Monoclinic TiTaS2Te2 from first principles

The starting structure is that of TaS2 (P-3m1), with 1/2 of the Ta replaced by Ti and 1/2 of the S replaced by Te in one ordered arrangement.

PBE+D3(BJ): plane-wave DFT (VASP), gave the structure

Computing times, on virtual CPUs of a shared server
Method | k-points | One run
PBE+D3(BJ) (VASP) | 11×7×11 | 3 min on 6 CPUs
r2SCAN+rVV10 (VASP) | 11×7×11 | 5.1 min on 12 CPUs
One run is the wall time to compute the 6-atom cell from scratch, at fixed geometry with those k-points, plus any analysis of its bands, orbitals and charges, which differs between methods.

The density of states is a broadened average over interpolated bands, and can be 20% or more from the value at the Fermi level itself. The formation energy's elemental references include the S8 molecule. The k-mesh alone can make changes of about 3% in the density of states, so its trend here is hardly resolved.

Monoclinic, C2/m (No. 12), with a = 13.758 Å, b = 3.462 Å, c = 6.026 Å, β = 110.7°
S 4i (0.3900, 0, 0.240)
Ti 2b (0, 1/2, 0)
Te 4i (0.1474, 0, 0.281)
Ta 2c (0, 0, 1/2)

Formation energy (eV/atom): PBE+D3(BJ) gives −0.886
Volume per atom (Å³): PBE+D3(BJ) gives 22.37
Density of states at E_F (states/eV per atom): PBE+D3(BJ) gives 0.57

It has no band gap in PBE+D3(BJ), and the states at the Fermi level are mainly Ta d and Ti d.